Relaxed structures: SnO2

Films of SnO2 with (0001) faces were cut to different thicknesses. Each has the bulk's composition, and bare surfaces. The in-plane lattice was held at the bulk's, and all atoms relaxed.

SnO2 (P3121), relaxed in PBEsol:
{"group": "P3_121", "cell": {"a": 5.255, "c": 6.265}, "sites": [["O", "6c", 0.0482, 0.6691, 0.4115], ["Sn", "3a", 0, 0.4316, "2/3"]]}

The (0001) surface of SnO2 (P3121), 6.3 Å film, relaxed in PBEsol:
9
Lattice="5.2583 0 0 -2.6292 4.5538 0 0 0 18.1403" pbc="T T F"
O 1.418 4.206 7.504
O 1.327 1.248 7.956
O -1.476 3.096 8.16
Sn 4.495 1.32 8.4
Sn 1.717 2.973 9.07
Sn -1.105 4.553 9.741
O 3.42 0.27 9.98
O 0.417 1.773 10.185
O 2.933 3.331 10.637

The (0001) surface of SnO2 (P3121), 8.3 Å film, relaxed in PBEsol:
12
Lattice="5.2583 0 0 -2.6292 4.5538 0 0 0 20.2258" pbc="T T F"
O 0.419 3.931 7.066
O 0.174 1.232 7.83
Sn 3.492 1.073 7.851
O 2.826 2.795 8.388
Sn 0.866 2.821 8.743
O 3.175 0.083 9.662
O 0.97 1.846 10.564
Sn 2.382 0.66 11.483
O -1.204 3.503 11.837
O 4.104 0.465 12.396
Sn -0.046 2.066 12.375
O 1.645 1.603 13.16

The (0001) surface of SnO2 (P3121), 10.4 Å film, relaxed in PBEsol:
15
Lattice="5.2583 0 0 -2.6292 4.5538 0 0 0 22.3112" pbc="T T F"
O 0.876 3.359 7.071
Sn 3.962 0.517 7.817
O 0.645 0.641 7.846
O 3.286 2.243 8.319
Sn 1.33 2.253 8.748
O 0.962 4.1 9.646
O 1.302 1.518 10.612
Sn 2.366 0 11.156
O -1.328 3.036 11.699
O 3.591 0.454 12.665
Sn -1.299 2.301 13.563
O 0.657 2.311 13.992
O -1.984 3.913 14.466
Sn 1.333 4.036 14.494
O 3.505 1.195 15.24

The (0001) surface of SnO2 (P3121), 12.5 Å film, relaxed in PBEsol:
18
Lattice="5.2583 0 0 -2.6292 4.5538 0 0 0 24.3967" pbc="T T F"
O 0.334 4.173 7.296
Sn 3.381 1.339 8.047
O 0.067 1.494 8.137
O 2.703 3.043 8.636
Sn 0.75 3.094 9.03
O 3.067 0.379 9.851
O 0.848 2.2 10.931
Sn 2.215 0.913 11.631
O -1.341 3.748 11.824
O 3.916 0.713 12.573
Sn -0.317 2.374 12.766
O 1.481 1.834 13.465
O -1.205 2.846 14.546
Sn 2.304 2.196 15.367
O 1.284 3.862 15.761
O 1.26 0.805 16.26
Sn -0.531 3.597 16.35
O 3.447 2.376 17.1
